Relaxed structures: Ge2SnF8

In Ge2SnF8, a fraction x of the F atoms was replaced by Cl. Every composition used one cell of 11 atoms with 8 of these sites, and the atoms and the lattice relaxed.

Ge2SnF8 (C2/m), relaxed in r2SCAN+rVV10 (VASP):
{"group": "C2/m", "cell": {"a": 9.126, "b": 7.167, "c": 5.054, "beta": 104.44}, "sites": [["F", "4i", 0.1124, 0.5, 0.9066], ["F", "4i", 0.1296, 0, 0.7352], ["F", "8j", 0.1287, 0.1954, 0.2205], ["Ge", "4i", 0.141, 0.5, 0.2846], ["Sn", "2a", 0, 0, 0]]}

Ge2SnF8 (C2/m), relaxed in rev-vdW-DF2 (Quantum ESPRESSO):
{"group": "C2/m", "cell": {"a": 9.563, "b": 7.289, "c": 5.105, "beta": 106.65}, "sites": [["F", "4i", 0.1009, 0.5, 0.8845], ["F", "4i", 0.1283, 0, 0.7507], ["F", "8j", 0.1266, 0.1938, 0.2288], ["Ge", "4i", 0.1473, 0.5, 0.2729], ["Sn", "2a", 0, 0, 0]]}

Ge2SnF8 (C2/m), relaxed in vdW-DF-cx (SIESTA):
{"group": "C2/m", "cell": {"a": 9.423, "b": 7.266, "c": 4.981, "beta": 106.58}, "sites": [["F", "4i", 0.1006, 0.5, 0.8764], ["F", "4i", 0.1255, 0, 0.7335], ["F", "8j", 0.1344, 0.1942, 0.233], ["Ge", "4i", 0.1427, 0.5, 0.2873], ["Sn", "2a", 0, 0, 0]]}

Ge2SnClF7 (Cm), relaxed in rev-vdW-DF2 (Quantum ESPRESSO):
{"group": "Cm", "cell": {"a": 10.183, "b": 7.213, "c": 5.683, "beta": 108.17}, "sites": [["Cl", "2a", 0.386, 0.5, 0.2877], ["F", "2a", 0.0778, 0.5, 0.893], ["F", "2a", 0.1306, 0, 0.775], ["F", "2a", 0.3929, 0, 0.0973], ["F", "4b", 0.1333, 0.1986, 0.199], ["F", "4b", 0.3843, 0.3041, 0.7833], ["Ge", "2a", 0.1192, 0.5, 0.2453], ["Ge", "2a", 0.3486, 0, 0.7453], ["Sn", "2a", 0.0096, 0, 0.9919]]}

Ge2SnClF7 (Cm), relaxed in vdW-DF-cx (SIESTA):
{"group": "Cm", "cell": {"a": 9.925, "b": 7.158, "c": 5.49, "beta": 106.01}, "sites": [["Cl", "2a", 0.1164, 0, 0.6944], ["F", "2a", 0.1132, 0.5, 0.9011], ["F", "2a", 0.3677, 0.5, 0.2477], ["F", "2a", 0.4174, 0, 0.111], ["F", "4b", 0.1206, 0.1959, 0.2163], ["F", "4b", 0.3604, 0.3012, 0.7963], ["Ge", "2a", 0.1439, 0.5, 0.2708], ["Ge", "2a", 0.3909, 0, 0.7427], ["Sn", "2a", 0.4886, 0.5, 0.0071]]}

Ge2SnCl4F4 (C2/m), relaxed in rev-vdW-DF2 (Quantum ESPRESSO):
{"group": "C2/m", "cell": {"a": 9.779, "b": 8.896, "c": 5.585, "beta": 99.8}, "sites": [["Cl", "8j", 0.1271, 0.1904, 0.2634], ["F", "4i", 0.1068, 0.5, 0.8969], ["F", "4i", 0.1544, 0, 0.7859], ["Ge", "4i", 0.137, 0.5, 0.2346], ["Sn", "2a", 0, 0, 0]]}

Ge2SnCl4F4 (C2/m), relaxed in vdW-DF-cx (SIESTA):
{"group": "C2/m", "cell": {"a": 9.483, "b": 8.848, "c": 5.489, "beta": 99.11}, "sites": [["Cl", "8j", 0.137, 0.1926, 0.2617], ["F", "4i", 0.108, 0.5, 0.895], ["F", "4i", 0.1523, 0, 0.7654], ["Ge", "4i", 0.1256, 0.5, 0.2493], ["Sn", "2a", 0, 0, 0]]}

Ge2SnCl7F (Cm), relaxed in rev-vdW-DF2 (Quantum ESPRESSO):
{"group": "Cm", "cell": {"a": 11.157, "b": 8.76, "c": 6.118, "beta": 108.96}, "sites": [["Cl", "2a", 0.0975, 0.5, 0.8184], ["Cl", "2a", 0.113, 0, 0.7377], ["Cl", "2a", 0.4207, 0, 0.1871], ["Cl", "4b", 0.1343, 0.1926, 0.2591], ["Cl", "4b", 0.3526, 0.3059, 0.7596], ["F", "2a", 0.3707, 0.5, 0.2029], ["Ge", "2a", 0.1754, 0.5, 0.2205], ["Ge", "2a", 0.3561, 0, 0.7855], ["Sn", "2a", 0.493, 0.5, 0.0104]]}

Ge2SnCl7F (Cm), relaxed in vdW-DF-cx (SIESTA):
{"group": "Cm", "cell": {"a": 11.054, "b": 8.712, "c": 5.853, "beta": 107.42}, "sites": [["Cl", "2a", 0.0996, 0.5, 0.807], ["Cl", "2a", 0.1146, 0, 0.7285], ["Cl", "2a", 0.4191, 0, 0.1892], ["Cl", "4b", 0.1375, 0.1949, 0.2663], ["Cl", "4b", 0.3501, 0.3057, 0.7526], ["F", "2a", 0.3708, 0.5, 0.224], ["Ge", "2a", 0.1687, 0.5, 0.2376], ["Ge", "2a", 0.36, 0, 0.7607], ["Sn", "2a", 0.4921, 0.5, 0.0152]]}

Ge2SnCl8 (C2/m), relaxed in rev-vdW-DF2 (Quantum ESPRESSO):
{"group": "C2/m", "cell": {"a": 11.657, "b": 8.694, "c": 6.241, "beta": 108.12}, "sites": [["Cl", "4i", 0.0895, 0.5, 0.8262], ["Cl", "4i", 0.1216, 0, 0.7418], ["Cl", "8j", 0.1389, 0.1943, 0.2432], ["Ge", "4i", 0.1425, 0.5, 0.222], ["Sn", "2a", 0, 0, 0]]}

Ge2SnCl8 (C2/m), relaxed in vdW-DF-cx (SIESTA):
{"group": "C2/m", "cell": {"a": 11.484, "b": 8.639, "c": 6.043, "beta": 107.09}, "sites": [["Cl", "4i", 0.0938, 0.5, 0.8248], ["Cl", "4i", 0.1216, 0, 0.7261], ["Cl", "8j", 0.1449, 0.1942, 0.246], ["Ge", "4i", 0.1393, 0.5, 0.241], ["Sn", "2a", 0, 0, 0]]}
